Relaxed structures: ScGa3Al2N6

One point defect at a time was put into ScGa3Al2N6: Ga-on-Sc antisite; Ga vacancy (site 1 of 2); O interstitial. The perfect cell has 48 atoms. Its lattice was held, and the atoms relaxed.

ScGa3Al2N6 (P-4m2), relaxed in HSE06:
{"group": "P-4m2", "cell": {"a": 3.195, "c": 13.53}, "sites": [["Al", "2f", 0.5, 0.5, 0.34], ["Ga", "1d", 0, 0, 0.5], ["Ga", "2e", 0, 0, 0.18], ["N", "2g", 0, 0.5, 0.2638], ["N", "2g", 0, 0.5, 0.5836], ["N", "2g", 0, 0.5, 0.904], ["Sc", "1b", 0.5, 0.5, 0]]}

A neutral Ga-on-Sc antisite in ScGa3Al2N6 (P-4m2), 48-atom cell, relaxed in HSE06:
{"group": "I-4m2", "cell": {"a": 6.389, "c": 27.06}, "sites": [["Al", "4e", 0, 0, 0.0805], ["Al", "4e", 0, 0, 0.4195], ["Al", "4f", 0, 0.5, 0.0812], ["Al", "4f", 0, 0.5, 0.5802], ["Ga", "2d", 0, 0.5, 0.75], ["Ga", "8g", 0.25, 0.25, 0], ["Ga", "16j", 0.2476, 0.2518, 0.6612], ["N", "8i", 0, 0.2477, 0.1195], ["N", "8i", 0, 0.2498, 0.9581], ["N", "8i", 0, 0.2502, 0.2979], ["N", "8i", 0, 0.2505, 0.4578], ["N", "8i", 0, 0.2506, 0.6186], ["N", "8i", 0, 0.2595, 0.7955], ["Sc", "2c", 0, 0.5, 0.25], ["Sc", "4e", 0, 0, 0.2507]]}

A neutral Ga-on-Sc antisite in ScGa3Al2N6 (P-4m2), 48-atom cell, relaxed in PBEsol:
{"group": "I-4m2", "cell": {"a": 6.391, "c": 27.054}, "sites": [["Al", "4e", 0, 0, 0.1696], ["Al", "4e", 0, 0, 0.3313], ["Al", "4f", 0, 0.5, 0.1694], ["Al", "4f", 0, 0.5, 0.6694], ["Ga", "2a", 0, 0, 0], ["Ga", "8h", 0.25, 0.25, 0.25], ["Ga", "16j", 0.2477, 0.2482, 0.9115], ["N", "8i", 0, 0.2407, 0.0454], ["N", "8i", 0, 0.2494, 0.8688], ["N", "8i", 0, 0.2494, 0.7078], ["N", "8i", 0, 0.2499, 0.5477], ["N", "8i", 0, 0.2502, 0.208], ["N", "8i", 0, 0.2522, 0.3698], ["Sc", "2b", 0, 0, 0.5], ["Sc", "4f", 0, 0.5, 0.5007]]}

A neutral Ga-on-Sc antisite in ScGa3Al2N6 (P-4m2), 48-atom cell, relaxed in r2SCAN:
{"group": "I-4m2", "cell": {"a": 6.39, "c": 27.091}, "sites": [["Al", "4e", 0, 0, 0.1698], ["Al", "4e", 0, 0, 0.3312], ["Al", "4f", 0, 0.5, 0.1695], ["Al", "4f", 0, 0.5, 0.6695], ["Ga", "2a", 0, 0, 0], ["Ga", "8h", 0.25, 0.25, 0.25], ["Ga", "16j", 0.2476, 0.2482, 0.9112], ["N", "8i", 0, 0.2401, 0.0456], ["N", "8i", 0, 0.2494, 0.8685], ["N", "8i", 0, 0.2494, 0.7077], ["N", "8i", 0, 0.2498, 0.5481], ["N", "8i", 0, 0.2502, 0.208], ["N", "8i", 0, 0.2523, 0.3695], ["Sc", "2b", 0, 0, 0.5], ["Sc", "4f", 0, 0.5, 0.5007]]}

A neutral Ga vacancy (site 1 of 2) in ScGa3Al2N6 (P-4m2), 48-atom cell, spin-polarized, relaxed in HSE06 (doubtful: the cell, or its vacuum, may be too small for this result):
{"group": "Imm2", "cell": {"a": 6.389, "b": 6.389, "c": 27.06}, "sites": [["Al", "8e", 0.2462, 0.2557, 0.3281], ["Al", "8e", 0.2484, 0.2507, 0.67], ["Ga", "2a", 0, 0, 0.0933], ["Ga", "2a", 0, 0, 0.2495], ["Ga", "2a", 0, 0, 0.5901], ["Ga", "2a", 0, 0, 0.748], ["Ga", "2a", 0, 0, 0.9098], ["Ga", "2b", 0, 0.5, 0.091], ["Ga", "2b", 0, 0.5, 0.2483], ["Ga", "2b", 0, 0.5, 0.4121], ["Ga", "2b", 0, 0.5, 0.5893], ["Ga", "2b", 0, 0.5, 0.75], ["Ga", "2b", 0, 0.5, 0.8993], ["N", "4c", 0.1224, 0.5, 0.9642], ["N", "4c", 0.2455, 0.5, 0.6322], ["N", "4c", 0.2456, 0, 0.9527], ["N", "4c", 0.2478, 0, 0.7885], ["N", "4c", 0.2487, 0, 0.6321], ["N", "4c", 0.2487, 0, 0.2917], ["N", "4d", 0, 0.2421, 0.0514], ["N", "4d", 0, 0.2427, 0.8653], ["N", "4d", 0, 0.2457, 0.547], ["N", "4d", 0, 0.2483, 0.2072], ["N", "4d", 0, 0.2521, 0.7077], ["N", "4d", 0, 0.2781, 0.3648], ["Sc", "8e", 0.2401, 0.2461, 0.0018]]}

A neutral Ga vacancy (site 1 of 2) in ScGa3Al2N6 (P-4m2), 48-atom cell, spin-polarized, relaxed in PBEsol (doubtful: the cell, or its vacuum, may be too small for this result):
{"group": "Imm2", "cell": {"a": 6.391, "b": 6.391, "c": 27.054}, "sites": [["Al", "8e", 0.2455, 0.2452, 0.3285], ["Al", "8e", 0.2484, 0.2495, 0.6698], ["Ga", "2a", 0, 0, 0.0904], ["Ga", "2a", 0, 0, 0.2484], ["Ga", "2a", 0, 0, 0.4123], ["Ga", "2a", 0, 0, 0.5888], ["Ga", "2a", 0, 0, 0.75], ["Ga", "2a", 0, 0, 0.8991], ["Ga", "2b", 0, 0.5, 0.093], ["Ga", "2b", 0, 0.5, 0.2494], ["Ga", "2b", 0, 0.5, 0.5897], ["Ga", "2b", 0, 0.5, 0.7484], ["Ga", "2b", 0, 0.5, 0.9101], ["N", "4c", 0.1211, 0, 0.9645], ["N", "4c", 0.2452, 0.5, 0.9527], ["N", "4c", 0.2453, 0, 0.6319], ["N", "4c", 0.2485, 0.5, 0.7888], ["N", "4c", 0.2487, 0.5, 0.2916], ["N", "4c", 0.2488, 0.5, 0.6318], ["N", "4d", 0, 0.2245, 0.3655], ["N", "4d", 0, 0.2483, 0.7078], ["N", "4d", 0, 0.2516, 0.2071], ["N", "4d", 0, 0.2544, 0.5468], ["N", "4d", 0, 0.2579, 0.8655], ["N", "4d", 0, 0.2581, 0.051], ["Sc", "8e", 0.2406, 0.2541, 0.0016]]}

A neutral Ga vacancy (site 1 of 2) in ScGa3Al2N6 (P-4m2), 48-atom cell, spin-polarized, relaxed in r2SCAN (doubtful: the cell, or its vacuum, may be too small for this result):
{"group": "Imm2", "cell": {"a": 6.39, "b": 6.39, "c": 27.091}, "sites": [["Al", "8e", 0.2459, 0.245, 0.3283], ["Al", "8e", 0.2484, 0.2494, 0.67], ["Ga", "2a", 0, 0, 0.0909], ["Ga", "2a", 0, 0, 0.2484], ["Ga", "2a", 0, 0, 0.412], ["Ga", "2a", 0, 0, 0.5893], ["Ga", "2a", 0, 0, 0.75], ["Ga", "2a", 0, 0, 0.899], ["Ga", "2b", 0, 0.5, 0.0932], ["Ga", "2b", 0, 0.5, 0.2494], ["Ga", "2b", 0, 0.5, 0.5901], ["Ga", "2b", 0, 0.5, 0.7483], ["Ga", "2b", 0, 0.5, 0.9098], ["N", "4c", 0.1241, 0, 0.9636], ["N", "4c", 0.2454, 0.5, 0.9524], ["N", "4c", 0.2455, 0, 0.6323], ["N", "4c", 0.2483, 0.5, 0.7888], ["N", "4c", 0.2487, 0.5, 0.2916], ["N", "4c", 0.2487, 0.5, 0.6321], ["N", "4d", 0, 0.2236, 0.365], ["N", "4d", 0, 0.2482, 0.7078], ["N", "4d", 0, 0.2516, 0.2072], ["N", "4d", 0, 0.2543, 0.5472], ["N", "4d", 0, 0.2576, 0.8652], ["N", "4d", 0, 0.2579, 0.0515], ["Sc", "8e", 0.2405, 0.2539, 0.0017]]}

A neutral O interstitial in ScGa3Al2N6 (P-4m2), 48-atom cell, relaxed in HSE06:
49
Lattice="0 6.3893 0 -6.3893 0 0 3.1946 3.1946 13.5299" pbc="T T T"
Sc -1.638 1.634 0.025
Sc -1.638 4.775 0.025
O -5.531 3.204 1.049
N -4.074 3.204 1.004
N -4.807 6.399 1.308
N -1.618 6.399 1.314
N -1.596 3.204 1.381
Ga -3.214 6.399 2.44
Ga -0.016 6.399 2.425
Ga -3.074 3.204 2.584
Ga -0.199 3.204 2.624
N -3.203 1.583 3.633
N -0.008 1.583 3.621
N -3.203 4.826 3.633
N -0.008 4.826 3.621
Al -4.8 1.599 4.652
Al -1.612 1.58 4.669
Al -4.8 4.81 4.652
Al -1.612 4.829 4.669
N -4.808 3.204 5.66
N -1.608 3.204 5.652
N -4.808 6.399 5.676
N -1.607 6.399 5.692
Ga -3.209 3.204 6.792
Ga -0.015 3.204 6.797
Ga -3.213 6.399 6.805
Ga -0.009 6.399 6.811
N -3.21 4.801 7.904
N -0.02 4.799 7.912
N -3.21 7.998 7.904
N -0.02 7.999 7.912
Al -1.619 4.801 8.948
Al 1.582 4.802 8.935
Al -1.619 7.997 8.948
Al 1.582 7.996 8.935
N 1.584 3.204 9.93
N 1.578 6.399 9.945
N -1.626 3.204 9.954
N -1.622 6.399 9.967
Ga -3.234 3.204 11.085
Ga -0.005 3.204 11.058
Ga -3.231 6.399 11.097
Ga -0.011 6.399 11.09
N -3.252 4.792 12.212
N 0.002 4.777 12.182
N -3.252 8.006 12.212
N 0.002 8.021 12.182
Sc -1.604 4.779 13.465
Sc -1.604 8.019 13.465

A neutral O interstitial in ScGa3Al2N6 (P-4m2), 48-atom cell, relaxed in PBEsol:
49
Lattice="0 6.3912 0 -6.3912 0 0 3.1956 3.1956 13.5272" pbc="T T T"
Sc -1.642 1.635 0.024
Sc -1.642 4.775 0.024
O -5.54 3.205 1.033
N -4.059 3.205 0.99
N -4.806 6.401 1.3
N -1.618 6.401 1.305
N -1.595 3.205 1.373
Ga -3.214 6.401 2.428
Ga -0.015 6.401 2.411
Ga -3.076 3.205 2.582
Ga -0.198 3.205 2.623
N -3.203 1.58 3.626
N -0.006 1.579 3.614
N -3.203 4.831 3.626
N -0.006 4.832 3.614
Al -4.8 1.598 4.648
Al -4.8 4.812 4.648
Al -1.61 1.58 4.665
Al -1.61 4.83 4.665
N -4.809 3.205 5.658
N -1.607 3.205 5.65
N -4.809 6.401 5.676
N -1.606 6.401 5.692
Ga -3.209 3.205 6.79
Ga -0.014 3.205 6.796
Ga -3.213 6.401 6.804
Ga -0.009 6.401 6.812
N -3.211 4.802 7.904
N -0.021 4.8 7.913
N -3.211 8 7.904
N -0.021 8.002 7.913
Al 1.582 4.803 8.938
Al 1.582 7.999 8.938
Al -1.62 4.803 8.951
Al -1.62 7.999 8.951
N 1.584 3.205 9.935
N -1.628 3.205 9.959
N -1.624 6.401 9.974
N 1.577 6.401 9.951
Ga -3.236 3.205 11.092
Ga -0.007 3.205 11.063
Ga -3.234 6.401 11.107
Ga -0.012 6.401 11.099
N -3.257 4.793 12.216
N 0.001 4.777 12.185
N -3.257 8.009 12.216
N 0.001 8.024 12.185
Sc -1.607 4.778 13.46
Sc -1.607 8.024 13.46

A neutral O interstitial in ScGa3Al2N6 (P-4m2), 48-atom cell, relaxed in r2SCAN:
49
Lattice="0 6.3905 0 -6.3905 0 0 3.1952 3.1952 13.5455" pbc="T T T"
Sc -1.64 1.636 0.026
Sc -1.64 4.774 0.026
O -5.546 3.205 1.044
N -4.054 3.205 1.001
N -4.806 6.4 1.313
N -1.618 6.4 1.318
N -1.597 3.205 1.39
Ga -3.214 6.4 2.442
Ga -0.015 6.4 2.426
Ga -3.076 3.205 2.593
Ga -0.195 3.205 2.628
N -3.203 1.581 3.64
N -0.007 1.582 3.626
N -3.203 4.829 3.64
N -0.007 4.828 3.626
Al -4.801 1.599 4.658
Al -1.611 1.581 4.675
Al -4.801 4.811 4.658
Al -1.611 4.829 4.675
N -4.809 3.205 5.666
N -1.607 3.205 5.659
N -4.809 6.4 5.682
N -1.606 6.4 5.697
Ga -3.209 3.205 6.8
Ga -0.014 3.205 6.805
Ga -3.213 6.4 6.812
Ga -0.009 6.4 6.82
N -3.211 4.802 7.914
N -0.021 4.8 7.922
N -3.211 7.999 7.914
N -0.021 8 7.922
Al 1.582 4.803 8.946
Al 1.582 7.998 8.946
Al -1.62 4.802 8.958
Al -1.62 7.998 8.958
N 1.584 3.205 9.94
N -1.627 3.205 9.963
N -1.623 6.4 9.977
N 1.578 6.4 9.956
Ga -3.235 3.205 11.098
Ga -0.006 3.205 11.07
Ga -3.232 6.4 11.111
Ga -0.012 6.4 11.103
N -3.254 4.792 12.222
N 0.001 4.777 12.192
N -3.254 8.008 12.222
N 0.001 8.023 12.192
Sc -1.606 4.778 13.479
Sc -1.606 8.022 13.479
